Relaxed structures: InGaAs2

One point defect at a time was put into InGaAs2: As vacancy (site 1 of 4); In vacancy (site 2 of 2); As interstitial. The perfect cell has 32 atoms. Its lattice was held, and the atoms relaxed.

InGaAs2 (R3), relaxed in r2SCAN+rVV10:
{"group": "R3", "cell": {"a": 10.177, "c": 12.397}, "sites": [["As", "3a", 0, 0, 0.1413], ["As", "3a", 0, 0, 0.8591], ["As", "9b", 0.0101, 0.7441, 0.6215], ["As", "9b", 0.112, 0.412, 0.0488], ["Ga", "3a", 0, 0, 0.3374], ["Ga", "9b", 0.0419, 0.7733, 0.1145], ["In", "3a", 0, 0, 0.6493], ["In", "9b", 0.1019, 0.3917, 0.5528]]}

A neutral As vacancy (site 1 of 4) in InGaAs2 (R3), 32-atom cell, spin-polarized, relaxed in r2SCAN:
{"group": "R3", "cell": {"a": 10.225, "c": 24.926}, "sites": [["As", "3a", 0, 0, 0.4286], ["As", "3a", 0, 0, 0.5718], ["As", "3a", 0, 0, 0.9401], ["As", "9b", 0.0285, 0.7854, 0.1885], ["As", "9b", 0.0351, 0.7761, 0.692], ["As", "9b", 0.0769, 0.4044, 0.9773], ["As", "9b", 0.086, 0.4017, 0.481], ["Ga", "3a", 0, 0, 0.1377], ["Ga", "3a", 0, 0, 0.6698], ["Ga", "9b", 0.0864, 0.378, 0.7266], ["Ga", "9b", 0.1123, 0.3959, 0.2231], ["In", "3a", 0, 0, 0.324], ["In", "3a", 0, 0, 0.8346], ["In", "9b", 0.0385, 0.7662, 0.4444], ["In", "9b", 0.0471, 0.7675, 0.9419]]}

A neutral As vacancy (site 1 of 4) in InGaAs2 (R3), 32-atom cell, spin-polarized, relaxed in PBEsol (doubtful):
{"group": "R3", "cell": {"a": 10.159, "c": 24.777}, "sites": [["As", "3a", 0, 0, 0.4302], ["As", "3a", 0, 0, 0.57], ["As", "3a", 0, 0, 0.943], ["As", "9b", 0.0044, 0.2654, 0.314], ["As", "9b", 0.026, 0.7894, 0.1866], ["As", "9b", 0.0303, 0.7715, 0.6907], ["As", "9b", 0.0809, 0.4059, 0.4811], ["Ga", "3a", 0, 0, 0.1288], ["Ga", "3a", 0, 0, 0.6691], ["Ga", "9b", 0.1077, 0.3987, 0.7281], ["Ga", "9b", 0.1103, 0.3945, 0.2233], ["In", "3a", 0, 0, 0.3243], ["In", "3a", 0, 0, 0.8361], ["In", "9b", 0.0442, 0.7692, 0.4451], ["In", "9b", 0.0477, 0.6098, 0.6077]]}

A neutral As vacancy (site 1 of 4) in InGaAs2 (R3), 32-atom cell, spin-polarized, relaxed in r2SCAN+rVV10:
{"group": "R3", "cell": {"a": 10.177, "c": 24.795}, "sites": [["As", "3a", 0, 0, 0.4287], ["As", "3a", 0, 0, 0.5716], ["As", "3a", 0, 0, 0.9407], ["As", "9b", 0.0289, 0.7869, 0.1881], ["As", "9b", 0.0353, 0.7757, 0.6918], ["As", "9b", 0.0754, 0.4039, 0.9781], ["As", "9b", 0.0853, 0.4024, 0.481], ["Ga", "3a", 0, 0, 0.1358], ["Ga", "3a", 0, 0, 0.6701], ["Ga", "9b", 0.0926, 0.3856, 0.7274], ["Ga", "9b", 0.111, 0.3959, 0.2233], ["In", "3a", 0, 0, 0.3236], ["In", "3a", 0, 0, 0.8347], ["In", "9b", 0.0389, 0.7666, 0.4442], ["In", "9b", 0.0482, 0.7676, 0.9415]]}

A neutral In vacancy (site 2 of 2) in InGaAs2 (R3), 32-atom cell, relaxed in r2SCAN:
{"group": "R3", "cell": {"a": 10.225, "c": 24.926}, "sites": [["As", "3a", 0, 0, 0.0709], ["As", "3a", 0, 0, 0.3976], ["As", "3a", 0, 0, 0.5683], ["As", "3a", 0, 0, 0.9318], ["As", "9b", 0.0282, 0.7769, 0.6916], ["As", "9b", 0.0346, 0.7774, 0.1901], ["As", "9b", 0.0759, 0.3973, 0.4781], ["As", "9b", 0.0856, 0.4135, 0.9832], ["Ga", "3a", 0, 0, 0.1689], ["Ga", "3a", 0, 0, 0.6668], ["Ga", "9b", 0.1032, 0.3934, 0.2287], ["Ga", "9b", 0.1092, 0.398, 0.7232], ["In", "3a", 0, 0, 0.8266], ["In", "9b", 0.0414, 0.7817, 0.4412], ["In", "9b", 0.0497, 0.6142, 0.6117]]}

A neutral In vacancy (site 2 of 2) in InGaAs2 (R3), 32-atom cell, relaxed in PBEsol:
{"group": "R3", "cell": {"a": 10.159, "c": 24.777}, "sites": [["As", "3a", 0, 0, 0.0686], ["As", "3a", 0, 0, 0.3928], ["As", "3a", 0, 0, 0.5662], ["As", "3a", 0, 0, 0.9327], ["As", "9b", 0.0002, 0.2449, 0.3181], ["As", "9b", 0.0244, 0.7752, 0.6916], ["As", "9b", 0.0308, 0.775, 0.1892], ["As", "9b", 0.0715, 0.3994, 0.4792], ["Ga", "3a", 0, 0, 0.1675], ["Ga", "3a", 0, 0, 0.6657], ["Ga", "9b", 0.1038, 0.3923, 0.2297], ["Ga", "9b", 0.1087, 0.3978, 0.723], ["In", "3a", 0, 0, 0.8263], ["In", "9b", 0.0443, 0.7872, 0.442], ["In", "9b", 0.0483, 0.6116, 0.6122]]}

A neutral In vacancy (site 2 of 2) in InGaAs2 (R3), 32-atom cell, relaxed in r2SCAN+rVV10:
{"group": "R3", "cell": {"a": 10.177, "c": 24.795}, "sites": [["As", "3a", 0, 0, 0.0707], ["As", "3a", 0, 0, 0.3964], ["As", "3a", 0, 0, 0.568], ["As", "3a", 0, 0, 0.9317], ["As", "9b", 0.0292, 0.7777, 0.6917], ["As", "9b", 0.0342, 0.7771, 0.19], ["As", "9b", 0.0753, 0.397, 0.4783], ["As", "9b", 0.0884, 0.4166, 0.9834], ["Ga", "3a", 0, 0, 0.1691], ["Ga", "3a", 0, 0, 0.6669], ["Ga", "9b", 0.1028, 0.3933, 0.2291], ["Ga", "9b", 0.1079, 0.3988, 0.7232], ["In", "3a", 0, 0, 0.8259], ["In", "9b", 0.0405, 0.7814, 0.4411], ["In", "9b", 0.0502, 0.6151, 0.6117]]}

A neutral As interstitial in InGaAs2 (R3), 32-atom cell, relaxed in r2SCAN:
33
Lattice="5.1127 -2.9518 8.3086 -5.1127 -2.9518 8.3086 0 -5.9036 -8.3086" pbc="T T T"
As -0.156 -6.135 -6.389
Ga -0.046 -5.952 -3.981
As -2.307 -5.31 -0.812
As 1.322 -3.479 -0.555
As 1.429 -8.271 -0.541
In 0.259 -5.885 -0.256
As -2.597 -7.096 0.654
Ga 1.66 -2.028 1.474
As 0.131 -5.853 2.368
In -0.99 -8.251 2.646
In 2.626 -5.336 2.741
In -1.612 -3.925 2.781
As 1.175 -9.466 3.535
As -3.74 -5.188 3.654
As 2.454 -2.926 3.693
As 3.684 -6.826 4.669
As -2.688 -8.518 4.758
As -1.041 -2.289 4.87
Ga 1.576 -7.839 5.338
Ga -2.527 -6.24 5.6
Ga 0.913 -3.545 5.6
As 0.001 -5.922 5.866
In 4.228 -5.372 6.831
In -1.67 -9.798 6.861
In -2.503 -2.913 6.975
Ga 0.063 -6.105 8.304
As 2.488 -5.835 8.829
As -0.993 -8.237 8.881
As -1.3 -4.177 8.981
Ga 2.52 -3.498 9.75
Ga 0.509 -9.644 10.093
In -0.004 -5.891 12.347
As 0.015 -5.88 14.941

A neutral As interstitial in InGaAs2 (R3), 32-atom cell, relaxed in PBEsol:
33
Lattice="5.0795 -2.9327 8.2589 -5.0795 -2.9327 8.2589 0 -5.8653 -8.2589" pbc="T T T"
As -0.147 -6.108 -6.381
Ga -0.041 -5.9 -3.962
In 3.346 -6.82 -1.423
As -2.314 -5.263 -0.81
As 1.34 -8.281 -0.512
As 1.371 -3.477 -0.524
In 0.245 -5.862 -0.315
As -2.545 -7.061 0.692
Ga 1.667 -1.985 1.462
As 0.137 -5.825 2.328
In -0.933 -8.226 2.685
In 2.605 -5.219 2.738
In -1.614 -3.922 2.76
As 1.229 -9.465 3.542
As -3.753 -5.168 3.643
As 2.433 -2.799 3.706
As 3.679 -6.758 4.617
As -2.673 -8.453 4.733
As -1.068 -2.253 4.811
Ga 1.56 -7.781 5.284
Ga 0.896 -3.521 5.546
Ga -2.509 -6.16 5.572
As -0.004 -5.873 5.765
In 4.242 -5.356 6.786
In -2.474 -2.903 6.928
Ga 0.068 -6.071 8.21
As 2.483 -5.859 8.737
As -1.025 -8.165 8.809
As -1.239 -4.125 8.924
Ga 2.513 -3.508 9.679
Ga 0.482 -9.574 10.022
In -0.018 -5.868 12.343
As 0.005 -5.83 14.952

A neutral As interstitial in InGaAs2 (R3), 32-atom cell, relaxed in r2SCAN+rVV10:
33
Lattice="5.0883 -2.9377 8.265 -5.0883 -2.9377 8.265 0 -5.8754 -8.265" pbc="T T T"
As -0.158 -6.11 -6.354
Ga -0.045 -5.92 -3.949
As -2.302 -5.288 -0.799
As 1.414 -8.238 -0.535
As 1.319 -3.463 -0.55
In 0.255 -5.861 -0.275
As -2.589 -7.085 0.646
Ga 1.643 -2.019 1.469
As 0.134 -5.819 2.347
In -0.988 -8.202 2.635
In 2.617 -5.303 2.726
In -1.594 -3.895 2.759
As 1.172 -9.423 3.521
As -3.719 -5.162 3.629
As 2.441 -2.895 3.681
As 3.664 -6.792 4.643
As -2.677 -8.469 4.733
As -1.038 -2.275 4.844
Ga 1.565 -7.811 5.318
Ga -2.513 -6.193 5.574
Ga 0.913 -3.537 5.57
As 0.003 -5.896 5.828
In -1.663 -9.75 6.82
In 4.204 -5.343 6.792
In -2.485 -2.933 6.932
Ga 0.07 -6.079 8.261
As -0.989 -8.196 8.83
As 2.478 -5.793 8.782
As -1.285 -4.164 8.945
Ga 2.505 -3.468 9.703
Ga 0.503 -9.602 10.044
In -0.005 -5.866 12.276
As 0.017 -5.849 14.868
